Relaxed structures: AgInS2

In AgInS2, one In atom in 9 was replaced by Si or Ti. All runs used one cell of 36 atoms, in which the atoms and the lattice relaxed.

Si substituting for In in AgInS2 (P3m1), 1 in 9, relaxed in PBEsol:
{"group": "R3m", "cell": {"a": 12.222, "c": 19.867}, "sites": [["Ag", "9b", 0.1071, 0.5536, 0.4335], ["Ag", "9b", 0.1077, 0.2153, 0.1099], ["Ag", "9b", 0.1084, 0.2168, 0.4393], ["In", "3a", 0, 0, 0.6204], ["In", "3a", 0, 0, 0.9463], ["In", "18c", 0.0041, 0.3341, 0.9527], ["S", "3a", 0, 0, 0.0659], ["S", "3a", 0, 0, 0.3868], ["S", "3a", 0, 0, 0.7403], ["S", "9b", 0.097, 0.1941, 0.2378], ["S", "9b", 0.1093, 0.5547, 0.5634], ["S", "9b", 0.1109, 0.2217, 0.5672], ["S", "18c", 0.0053, 0.3351, 0.073], ["Si", "3a", 0, 0, 0.2827]]}

Ti substituting for In in AgInS2 (P3m1), 1 in 9, spin-polarized, relaxed in PBEsol:
{"group": "R3m", "cell": {"a": 12.212, "c": 19.918}, "sites": [["Ag", "9b", 0.1033, 0.2067, 0.439], ["Ag", "9b", 0.1077, 0.5539, 0.4376], ["Ag", "9b", 0.1105, 0.2211, 0.1079], ["In", "3a", 0, 0, 0.6217], ["In", "3a", 0, 0, 0.9508], ["In", "18c", 0.001, 0.3334, 0.9531], ["S", "3a", 0, 0, 0.0706], ["S", "3a", 0, 0, 0.3793], ["S", "3a", 0, 0, 0.7412], ["S", "9b", 0.1076, 0.2152, 0.2352], ["S", "9b", 0.1101, 0.2202, 0.5671], ["S", "9b", 0.1106, 0.5553, 0.5661], ["S", "18c", 0.0009, 0.3295, 0.4066], ["Ti", "3a", 0, 0, 0.27]]}
